Hf9Ta3In10 (C2/m)

Hf9Ta3In10 was derived from Ta6In5 (P63/mmc; itself made from Ta6Ga5 by substitution) by replacing 75% of the Ta by Hf in an ordered pattern.

Method
The geometry is from PBE (420 eV cutoff) under symmetry constraints. Single-point runs followed with r2SCAN. Values from the machine-learned potential SevenNet-0 follow a separate relaxation.

Computing times, on virtual CPUs of a shared Intel Xeon (Granite Rapids) server
Method | k-points | One run
PBE | 4×4×6 | 2.9 min on 6 CPUs
r2SCAN | 4×4×6 | 2.9 min on 4 CPUs
SevenNet-0 | n/a | under 1 s on 1 CPU
One run is the wall time to compute the 22-atom cell from scratch, at fixed geometry with those k-points, plus any analysis of its bands, orbitals and charges, which differs between methods.

The density of states is a broadened average over interpolated bands, and can be 20% or more from the value at the Fermi level itself.

Structure
Monoclinic, C2/m (No. 12), with a = 16.864 Å, b = 9.742 Å, c = 5.895 Å, β = 90.4°
In 2a (0, 0, 0), 2c (0, 0, 1/2), 4i (1/3, 0, 0.245), 4i (0.2037, 0, 0.750), 8j (0.1011, 0.304, 0.252)
Hf 2b (0, 1/2, 0), 4f (1/4, 1/4, 1/2), 4i (0.1571, 0, 0.239), 8j (0.4211, 0.265, 0.249)
Ta 4e (1/4, 1/4, 0), 2d (0, 1/2, 1/2)

Properties
Property | Method and value
Formation energy (eV/atom) | PBE gives −0.055, SevenNet-0 gives −0.064
Volume per atom (Å³) | PBE gives 22.01, SevenNet-0 gives 22.15
Bulk modulus (GPa) | SevenNet-0 gives 112
Density of states within 0.4 eV of E_F (states/eV per atom) | PBE gives 0.85, r2SCAN gives 0.78

It has no band gap in PBE, and the states at the Fermi level are mainly Hf d and Ta d.

Stability
At 0 K, SevenNet-0 finds no imaginary vibration in a supercell of 44 atoms. Its PBE energy of mixing from Ta6In5 and Hf6In5 in the P63/mmc structure is −16 meV/atom.